Relaxed structures: Pt2GeSi

Films of Pt2GeSi with (100) faces were cut to different thicknesses. Each has the bulk's composition, and bare surfaces. Indices refer to the conventional cell of the ordered crystal (Pmn21). The in-plane lattice was held at the bulk's, and all atoms relaxed.

The (100) surface of Pt2GeSi (Pmn21), 9.1 Å film, relaxed in PBEsol (VASP):
20
Lattice="5.708 0 0 0 6.0015 0 0 0 20.2537" pbc="T T F"
Ge 3.235 5.556 6.318
Pt 1.347 1.187 6.705
Pt 4.25 1.812 6.707
Si 0.375 3.352 6.653
Si 5.344 0.492 8.293
Ge 2.533 2.517 8.349
Pt 4.335 4.237 8.271
Pt 1.394 4.815 8.306
Pt 1.373 1.156 10.127
Pt 4.365 1.866 10.127
Si 0.381 3.544 10.127
Ge 3.241 5.513 10.127
Ge 2.533 2.517 11.905
Pt 1.394 4.815 11.947
Si 5.344 0.492 11.961
Pt 4.335 4.237 11.983
Pt 1.347 1.187 13.549
Pt 4.25 1.812 13.547
Si 0.375 3.352 13.6
Ge 3.235 5.556 13.936
